BaCaHfTiO6 (I-4)

This crystal was derived from SrCaTi2O6 (I-42m; itself made from SrTiO3 by substitution) by replacing Sr by Ba, then replacing 50% of the Ti by Hf in an ordered pattern.

VASP relaxed the cell in LDA, with PBE PAW potentials (O, Ca_sv, Ti_sv, Ba_sv, Hf_pv), a 520 eV cutoff, Gaussian smearing of 0.02 eV. That geometry also served for the hybrid HSE06 (VASP). A copy was also relaxed with the machine-learned potential MACE-MPA-0.

Computing times, on virtual CPUs of a shared server
Method | k-points | One run
LDA (VASP) | 6×6×6 | 2.8 min on 1 CPU
HSE06 (VASP) | 3×3×3 | 8.9 min on 4 CPUs
MACE-MPA-0 | n/a | under 1 s on 1 CPU
One run is the wall time to compute the 10-atom cell from scratch, at fixed geometry with those k-points, plus any analysis of its bands, orbitals and charges, which differs between methods.

A machine-learned potential finds that this structure, once disturbed, distorts and gains at least 11 meV per atom.

data_BaCaHfTiO6
_symmetry_space_group_name_H-M 'I-4'
_symmetry_Int_Tables_number 82
_cell_length_a 5.553
_cell_length_b 5.553
_cell_length_c 8.036
_cell_angle_alpha 90
_cell_angle_beta 90
_cell_angle_gamma 90
loop_
_atom_site_label
_atom_site_fract_x
_atom_site_fract_y
_atom_site_fract_z
O1 0.2094 0.1962 0.271
O2 0.5 0 0.0058
Ca1 0 0 0.5
Hf1 0 0.5 0.25
Ti1 0.5 0 0.25
Ba1 0 0 0

Ca has 8 O at 2.43 to 2.78 Å; Hf has 6 O at 2.06 Å; Ti has 6 O at 1.95 to 1.96 Å.

Band gap (eV): LDA gives 2.75, HSE06 gives 4.43
Formation energy (eV/atom): LDA gives −3.633, MACE-MPA-0 gives −3.352
Volume per atom (Å³): LDA gives 12.39, MACE-MPA-0 gives 13.18
Harmonic-mean electron mass (m_e): LDA gives 1.768
Harmonic-mean hole mass (m_e): LDA gives 1.20

In LDA the gap is direct; the valence edge is mainly O p; the conduction edge is mainly Ti d.

At 0 K, MACE-MPA-0 finds it unstable, with imaginary vibration at the zone centre (down to 90i cm⁻¹).